Relaxed structures: Cd3HgSTe3

One point defect at a time was put into Cd3HgSTe3: Te-on-S antisite; Cd vacancy (next to 3 S and 1 Te); S-on-Hg antisite. The perfect cell has 32 atoms. Its lattice was held, and the atoms relaxed.

A neutral Te-on-S antisite in Cd3HgSTe3 (P3m1), 32-atom cell, relaxed in PBEsol (VASP):
{"group": "P3m1", "cell": {"a": 8.964, "c": 14.652}, "sites": [["Cd", "1a", 0, 0, 0.242], ["Cd", "1a", 0, 0, 0.7516], ["Cd", "1b", "1/3", "2/3", 0.9816], ["Cd", "3d", 0.0032, 0.5016, 0.2463], ["Cd", "3d", 0.3545, 0.1773, 0.9867], ["Cd", "3d", 0.5021, 0.0043, 0.7684], ["Hg", "1b", "1/3", "2/3", 0.5152], ["Hg", "3d", 0.3357, 0.1678, 0.5021], ["S", "3d", 0.5003, 0.0006, 0.9408], ["Te", "1a", 0, 0, 0.4342], ["Te", "1a", 0, 0, 0.9403], ["Te", "1b", "1/3", "2/3", 0.1734], ["Te", "1b", "1/3", "2/3", 0.7044], ["Te", "3d", 0.0059, 0.503, 0.4366], ["Te", "3d", 0.3371, 0.1685, 0.1786], ["Te", "3d", 0.3383, 0.1691, 0.693]]}

A neutral Cd vacancy (next to 3 S and 1 Te) in Cd3HgSTe3 (P3m1), 32-atom cell, relaxed in PBEsol (VASP):
{"group": "P3m1", "cell": {"a": 8.964, "c": 14.652}, "sites": [["Cd", "1c", "2/3", "1/3", 0.2375], ["Cd", "1c", "2/3", "1/3", 0.7754], ["Cd", "3d", 0.0143, 0.5072, 0.9787], ["Cd", "3d", 0.1563, 0.3125, 0.2399], ["Cd", "3d", 0.1693, 0.3387, 0.7769], ["Hg", "1a", 0, 0, 0.5169], ["Hg", "3d", 0.0002, 0.5001, 0.5067], ["S", "1c", "2/3", "1/3", 0.9452], ["S", "3d", 0.172, 0.344, 0.9438], ["Te", "1a", 0, 0, 0.1491], ["Te", "1a", 0, 0, 0.7042], ["Te", "1c", "2/3", "1/3", 0.432], ["Te", "3d", 0.0047, 0.5023, 0.1762], ["Te", "3d", 0.1643, 0.3286, 0.4341], ["Te", "3d", 0.5004, 0.0008, 0.6965]]}

A neutral S-on-Hg antisite in Cd3HgSTe3 (P3m1), 32-atom cell, relaxed in PBEsol (VASP):
{"group": "P3m1", "cell": {"a": 8.964, "c": 14.652}, "sites": [["Cd", "1a", 0, 0, 0.9876], ["Cd", "1c", "2/3", "1/3", 0.2435], ["Cd", "1c", "2/3", "1/3", 0.7658], ["Cd", "3d", 0.154, 0.3079, 0.7719], ["Cd", "3d", 0.169, 0.338, 0.2428], ["Cd", "3d", 0.5004, 0.0008, 0.9801], ["Hg", "3d", 0.5043, 0.0086, 0.5194], ["S", "1a", 0, 0, 0.4432], ["S", "1c", "2/3", "1/3", 0.94], ["S", "3d", 0.166, 0.332, 0.9441], ["Te", "1a", 0, 0, 0.1801], ["Te", "1a", 0, 0, 0.6818], ["Te", "1c", "2/3", "1/3", 0.4366], ["Te", "3d", 0.0077, 0.5038, 0.7073], ["Te", "3d", 0.1702, 0.3404, 0.4351], ["Te", "3d", 0.5008, 0.0016, 0.1732]]}
